Crystal record: Pb3Zn3SeTe5 (P3m1)

Pb3Zn3SeTe5 was derived from Cd3Zn3SeTe5 (P3m1; itself made from CdTe by substitution) by replacing Cd by Pb.

How was it computed?
Structure relaxed by r2SCAN in the program VASP. Also run on that structure: the hybrid PBE0@PBE (GPAW). Relaxed separately: PBEsol (GPAW).

Computing times, on virtual CPUs of a shared Intel Xeon server
Method | k-points | One run
r2SCAN (VASP) | 8×8×2 | not given
r2SCAN (GPAW) | 8×8×2 | 52 min on 8 CPUs
PBEsol (GPAW) | 8×8×2 | 4.8 min on 6 CPUs
r2SCAN+rVV10 (VASP) | 8×8×2 | not given
PBE0@PBE (GPAW) | 5×5×1 | 3 min on 6 CPUs
One run is the wall time to compute the 12-atom cell from scratch, at fixed geometry with those k-points, plus any analysis of its bands, orbitals and charges, which differs between methods.

An atom moved by 0.9 Å as the cell relaxed, so its bonds may not be those that it was built with. A machine-learned potential finds that this structure, once disturbed, distorts and gains at least 65 meV per atom. The PBE0@PBE k-mesh misses a band edge, which was reached by a step of 0.09 eV along the r2SCAN bands. Spin-orbit coupling is left out of the properties listed below, though the crystal holds Pb and Te.

Where are the atoms?
data_Pb3Zn3SeTe5
_symmetry_space_group_name_H-M 'P3m1'
_symmetry_Int_Tables_number 156
_cell_length_a 4.321
_cell_length_b 4.321
_cell_length_c 26.046
_cell_angle_alpha 90
_cell_angle_beta 90
_cell_angle_gamma 120
loop_
_atom_site_label
_atom_site_fract_x
_atom_site_fract_y
_atom_site_fract_z
Zn1 0.3333 0.6667 0.7909
Zn2 0 0 0.6724
Zn3 0.3333 0.6667 0.5352
Se1 0.3333 0.6667 0.6924
Pb1 0 0 0.9608
Pb2 0 0 0.3639
Pb3 0.3333 0.6667 0.1622
Te1 0 0 0.8231
Te2 0 0 0.5651
Te3 0.3333 0.6667 0.4293
Te4 0 0 0.2278
Te5 0.3333 0.6667 0.0268

What is known of its stability?
At 0 K, the machine-learned potential PET-MAD-S 1.6 finds a vibration that is very soft or unstable.

What does the calculation predict?
Method | Band gap (eV) | Formation energy (eV/atom) | Volume per atom (Å³)
r2SCAN | 0.17 | −0.430 | 35.10
PBE0@PBE | 1.21 | n/a | n/a
PBEsol | 0.10 | −0.261 | 33.69